Relaxed structures: Sb2Se2Te

Sheets with different numbers of (0001) layers were taken from layered Sb2Se2Te, stacked as in the bulk. Indices refer to the conventional cell of the ordered crystal (R-3m). Each sheet stands free in vacuum, and its atoms and in-plane lattice relaxed.

A sheet of Sb2Se2Te (R-3m), 1 layer, relaxed in PBE+D3(BJ) (GPAW):
5
Lattice="4.0712 0 0 -2.0356 3.5258 0 0 0 20.1297" pbc="T T F"
Se 2.036 1.175 6.477
Sb 0 2.351 8.005
Te 0 0 10.065
Sb 2.036 1.175 12.124
Se 0 2.351 13.653

A sheet of Sb2Se2Te (R-3m), 2 layers, relaxed in PBE+D3(BJ) (GPAW):
10
Lattice="4.0845 0 0 -2.0423 3.5373 0 0 0 29.6554" pbc="T T F"
Se 2.042 1.179 6.463
Sb 0 2.358 7.978
Te 0 0 10.039
Sb 2.042 1.179 12.083
Se 0 2.358 13.618
Se 0 0 16.037
Sb 2.042 1.179 17.572
Te 0 2.358 19.617
Sb 0 0 21.678
Se 2.042 1.179 23.193

A sheet of Sb2Se2Te (R-3m), 3 layers, relaxed in PBE+D3(BJ) (GPAW):
15
Lattice="4.0896 0 0 -2.0448 3.5417 0 0 0 39.1811" pbc="T T F"
Se 2.045 1.181 6.455
Sb 0 2.361 7.966
Te 0 0 10.026
Sb 2.045 1.181 12.067
Se 0 2.361 13.6
Se 0 0 16.016
Sb 2.045 1.181 17.542
Te 0 2.361 19.591
Sb 0 0 21.639
Se 2.045 1.181 23.165
Se 0 2.361 25.581
Sb 0 0 27.114
Te 2.045 1.181 29.155
Sb 0 2.361 31.215
Se 0 0 32.727
